Relaxed structures: TeSe5

Biaxial strain was applied to TeSe5 in the (001) plane. Positive strain is tensile. Indices refer to the conventional cell of the ordered crystal (C2). On the hexagonal axes of the simpler crystal in which Se and Te aren't told apart, (001) is of the type {0001}. The atoms and the rest of the lattice relaxed, so that the only stress is the imposed one.

TeSe5 (C2), relaxed in PBE+D3(BJ) (GPAW):
{"group": "C2", "cell": {"a": 14.146, "b": 8.18, "c": 5.278, "beta": 90.14}, "sites": [["Se", "2b", 0, 0.38, 0.5], ["Se", "2b", 0, 0.8845, 0.5], ["Se", "4c", 0.0609, 0.07, 0.8327], ["Se", "4c", 0.0615, 0.5627, 0.8334], ["Se", "4c", 0.1844, 0.3073, 0.1811], ["Se", "4c", 0.2478, 0.1153, 0.4958], ["Te", "4c", 0.1806, 0.8125, 0.1575]]}

TeSe5 (C2), -2.4% biaxial strain in the (001) plane, relaxed in PBE+D3(BJ) (GPAW):
{"group": "C2", "cell": {"a": 13.804, "b": 7.983, "c": 5.36, "beta": 90.14}, "sites": [["Se", "2a", 0, 0.3774, 0], ["Se", "2a", 0, 0.8812, 0], ["Se", "4c", 0.0622, 0.0711, 0.3323], ["Se", "4c", 0.063, 0.5636, 0.3336], ["Se", "4c", 0.1828, 0.3091, 0.6815], ["Se", "4c", 0.248, 0.1131, 0.9955], ["Te", "4c", 0.1794, 0.8137, 0.6565]]}

TeSe5 (C2), -1.2% biaxial strain in the (001) plane, relaxed in PBE+D3(BJ) (GPAW):
{"group": "C2", "cell": {"a": 13.974, "b": 8.081, "c": 5.318, "beta": 90.14}, "sites": [["Se", "2b", 0, 0.3786, 0.5], ["Se", "2b", 0, 0.883, 0.5], ["Se", "4c", 0.0616, 0.0707, 0.8326], ["Se", "4c", 0.0622, 0.5631, 0.8335], ["Se", "4c", 0.1835, 0.3081, 0.1813], ["Se", "4c", 0.2479, 0.1141, 0.4957], ["Te", "4c", 0.18, 0.8132, 0.1569]]}

TeSe5 (C2), +1.2% biaxial strain in the (001) plane, relaxed in PBE+D3(BJ) (GPAW):
{"group": "C2", "cell": {"a": 14.313, "b": 8.277, "c": 5.241, "beta": 90.08}, "sites": [["Se", "2b", 0, 0.3813, 0.5], ["Se", "2b", 0, 0.8861, 0.5], ["Se", "4c", 0.0604, 0.0696, 0.8328], ["Se", "4c", 0.0608, 0.5623, 0.8332], ["Se", "4c", 0.1851, 0.3061, 0.1818], ["Se", "4c", 0.2481, 0.1162, 0.4965], ["Te", "4c", 0.1811, 0.8121, 0.1575]]}

TeSe5 (C2), +2.4% biaxial strain in the (001) plane, relaxed in PBE+D3(BJ) (GPAW):
{"group": "C2", "cell": {"a": 14.483, "b": 8.375, "c": 5.201, "beta": 90.08}, "sites": [["Se", "2b", 0, 0.3825, 0.5], ["Se", "2b", 0, 0.8872, 0.5], ["Se", "4c", 0.0598, 0.0688, 0.8329], ["Se", "4c", 0.0601, 0.5618, 0.8331], ["Se", "4c", 0.1859, 0.3055, 0.1814], ["Se", "4c", 0.248, 0.1174, 0.4964], ["Te", "4c", 0.1816, 0.8117, 0.1582]]}

TeSe5 (C2), +2.4% biaxial strain in the (001) plane, other dimensions held, relaxed in PBE+D3(BJ) (GPAW):
{"group": "C2", "cell": {"a": 14.483, "b": 8.375, "c": 5.277, "beta": 90.18}, "sites": [["Se", "2a", 0, 0.3848, 0], ["Se", "2a", 0, 0.8873, 0], ["Se", "4c", 0.059, 0.067, 0.3331], ["Se", "4c", 0.0595, 0.5618, 0.3334], ["Se", "4c", 0.1866, 0.3053, 0.6813], ["Se", "4c", 0.248, 0.1189, 0.9962], ["Te", "4c", 0.1825, 0.811, 0.658]]}
